Computed properties of Ta3CP2 (R32)

Ta3CP2 was derived from MoP (P-6m2) by replacing Mo by Ta, then replacing 33.3% of the P by C in an ordered pattern.

Method
The geometry is from PBEsol (our DFT code, 420 eV cutoff) under symmetry constraints. Values from the machine-learned potential PET-OMAD-S and PBE (VASP) follow a separate relaxation.

Computing times, on virtual CPUs of a shared Intel Xeon (Granite Rapids) server
Method | k-points | One run
PBEsol (our DFT code) | 9×9×9 | 55 s on 1 CPU
PBE (VASP) | 9×9×9 | not given
r2SCAN (our DFT code) | 9×9×9 | 2.8 min on 1 CPU
PET-OMAD-S | n/a | under 1 s on 1 CPU
One run is the wall time to compute the 6-atom cell from scratch, at fixed geometry with those k-points, plus any analysis of its bands, orbitals and charges, which differs between methods.

The density of states is a broadened average over interpolated bands, and can be 20% or more from the value at the Fermi level itself. The orbitals' densities at the program's own Fermi level add up to more than the PBEsol density of states. Two such values in three are over 10% too low, and some by half. The formation energy's elemental references include diamond-cubic C and orthorhombic P.

Structure
The crystal is trigonal, R32 (No. 155, hexagonal axes), with a = 5.588 Å, c = 9.433 Å. Its sites are C 3a (0, 0, 0); P 6c (0, 0, 0.344); Ta 9e (0, 0.6420, 1/2).

Stability
At 0 K, PBEsol finds no imaginary vibration at the zone centre. Its PBEsol energy of mixing from TaP and TaC in the P-6m2 structure is +185 meV/atom.

Properties
Property | PBEsol | PET-OMAD-S | PBE
Formation energy (eV/atom) | −0.585 | −0.633 | −0.527
Volume per atom (Å³) | 14.17 | 14.14 | 14.58
Bulk modulus (GPa) | 234 | 230 | n/a
Density of states within 0.4 eV of E_F (states/eV per atom) | 0.55 | n/a | 0.56
Shear modulus (GPa) | 108 | 117 | n/a

It has no band gap in PBEsol, and the states at the Fermi level are mainly Ta d.